Computed properties of TlGeSbCl6 (P312)

This crystal was derived from TlGeSbBr6 (P3) by replacing Br by Cl.

How was it computed?
Structure relaxed by r2SCAN in our DFT code. Relaxed separately: the hybrid HSE06 (VASP), PBEsol (our DFT code) and the machine-learned potential PET-OMat-S.

Computing times, on virtual CPUs of a shared AMD EPYC server
Method | k-points | One run
r2SCAN (our DFT code) | 4×4×4 | 36 s on 1 CPU
PBEsol (our DFT code) | 4×4×4 | 24 s on 1 CPU
revTPSS (VASP) | 4×4×4 | not given
OFR2 (VASP) | 4×4×4 | not given
DD-r2SCANH (VASP) | 2×2×2 | not given
HSE06 (VASP) | 3×3×3 | not given
PET-OMat-S | n/a | under 1 s on 1 CPU
One run is the wall time to compute the 9-atom cell from scratch, at fixed geometry with those k-points, plus any analysis of its bands, orbitals and charges, which differs between methods. One run of DD-r2SCANH (VASP) leaves out the run for its permittivity. Semilocal runs correct the energies, forces and stresses of HSE06 (VASP) for a coarse k-mesh, and a single run's time leaves them out.

A machine-learned potential finds that this structure, once disturbed, distorts and gains at least 20 meV per atom. Spin-orbit coupling is left out of the properties listed below, though the crystal holds Sb and Tl. The HSE06 k-mesh is coarse, which can put its gap about 0.05 eV off.

Where are the atoms?
Trigonal, P312 (No. 149), with a = 6.900 Å, c = 6.994 Å
Ge 1c (1/3, 2/3, 0)
Cl 6l (0.3690, 0.0011, 0.220)
Sb 1e (2/3, 1/3, 0)
Tl 1b (0, 0, 1/2)

Tl has 6 Cl at 3.21 Å; Ge has 6 Cl at 2.68 Å; Sb has 6 Cl at 2.67 Å.

What is known of its stability?
At 0 K, r2SCAN finds it unstable, with imaginary vibration at the zone centre (down to 115i cm⁻¹).

What does the calculation predict?
Property | Method and value
Band gap (eV) | r2SCAN gives 2.81, HSE06 gives 3.42, PBEsol gives 2.31
Formation energy (eV/atom) | r2SCAN gives −0.980, HSE06 gives −0.876, PBEsol gives −0.908, PET-OMat-S gives −1.077
Volume per atom (Å³) | r2SCAN gives 32.05, HSE06 gives 32.92, PBEsol gives 31.07, PET-OMat-S gives 33.44
Bulk modulus (GPa) | PBEsol gives 17, PET-OMat-S gives 14
Harmonic-mean electron mass (m_e) | r2SCAN gives 0.586, PBEsol gives 0.519
Harmonic-mean hole mass (m_e) | r2SCAN gives 0.72, PBEsol gives 0.65

In r2SCAN the gap is direct; the valence edge is mainly Cl p; the conduction edge is mainly Sb p and Ge p.